Tetragonal CrNi8 from first principles

The starting structure is a calculated one from the Alexandria database (agm002265849).

Structure relaxed by r2SCAN in the program VASP. Relaxed separately: PBEsol (VASP), the machine-learned potential PET-OMat-S and GAM (VASP).

Computing times, on virtual CPUs of a shared Intel Xeon server
Method | k-points | One run
r2SCAN (VASP) | 10×10×10 | not given
r2SCAN (GPAW) | 10×10×10 | 35 min on 8 CPUs
PBEsol (VASP) | 10×10×10 | not given
GAM (VASP) | 10×10×10 | not given
PET-OMat-S | n/a | under 1 s on 1 CPU
One run is the wall time to compute the 9-atom cell from scratch, at fixed geometry with those k-points, plus any analysis of its bands, orbitals and charges, which differs between methods.

r2SCAN tends to overstate a metal's moments. GAM is a nonseparable gradient functional of the Minnesota family, made for molecules, including those with transition metals. The density of states is a broadened average over interpolated bands, and can be 20% or more from the value at the Fermi level itself. The spins were started parallel, and another order may lie lower.

The crystal is tetragonal (I4/mmm). Its primitive cell in fractional coordinates:
a, b, c = 5.548, 5.548, 5.548 Å; α, β, γ = 95.69°, 95.69°, 143.31°
Cr 0 0 0
Ni 0.3323 0.3323 0.6646
Ni 0.6677 0.6677 0.3354
Ni 0.3323 0.6677 0
Ni 0.6677 0.3323 0
Ni 0 0.3349 0.3349
Ni 0 0.6651 0.6651
Ni 0.3349 0 0.3349
Ni 0.6651 0 0.6651

At 0 K, PET-OMat-S finds no imaginary vibration in a supercell of 72 atoms. In r2SCAN it is unstable against its elements.

Property | Method and value
Formation energy (eV/atom) | r2SCAN gives 0.030, PBEsol gives −0.015, PET-OMat-S gives −0.008, GAM gives 0.038
Spin moment per atom (μB) | r2SCAN gives 0.80, PBEsol gives 0.12, GAM gives 0.79
Volume per atom (Å³) | r2SCAN gives 10.76, PBEsol gives 10.37, PET-OMat-S gives 10.81, GAM gives 11.25
Bulk modulus (GPa) | PET-OMat-S gives 195
Density of states at E_F (states/eV per atom) | r2SCAN gives 1.17, PBEsol gives 1.47, GAM gives 1.85

It has no band gap in r2SCAN, and the states at the Fermi level are mainly Ni d.

The measured saturation moment per atom is 0.0415 μB at 5 K (Thompson et al., 2001; on samples of about this composition whose sites are disordered; it includes the orbital moment), while r2SCAN gives 0.80 μB.